Relaxed structures: KNO3

Hydrostatic pressure was applied to KNO3. The atoms and the lattice relaxed at each pressure.

KNO3 (R3m), relaxed in PBEsol (Quantum ESPRESSO):
{"group": "R3m", "cell": {"a": 5.409, "c": 9.01}, "sites": [["K", "3a", 0, 0, 0.9961], ["N", "3a", 0, 0, 0.4355], ["O", "9b", 0.0646, 0.5323, 0.1008]]}

KNO3 (R3m), at 4 GPa, relaxed in PBEsol (Quantum ESPRESSO):
{"group": "R3m", "cell": {"a": 5.335, "c": 7.694}, "sites": [["K", "3a", 0, 0, 0.0177], ["N", "3a", 0, 0, 0.4308], ["O", "9b", 0.0614, 0.5307, 0.0952]]}

KNO3 (R3m), at 8 GPa, relaxed in PBEsol (Quantum ESPRESSO):
{"group": "R3m", "cell": {"a": 5.251, "c": 7.26}, "sites": [["K", "3a", 0, 0, 0.0259], ["N", "3a", 0, 0, 0.4293], ["O", "9b", 0.0575, 0.5288, 0.0929]]}

KNO3 (R3m), at 16 GPa, relaxed in PBEsol (Quantum ESPRESSO):
{"group": "R3m", "cell": {"a": 5.111, "c": 6.874}, "sites": [["K", "3a", 0, 0, 0.0318], ["N", "3a", 0, 0, 0.4286], ["O", "9b", 0.0509, 0.5254, 0.0912]]}
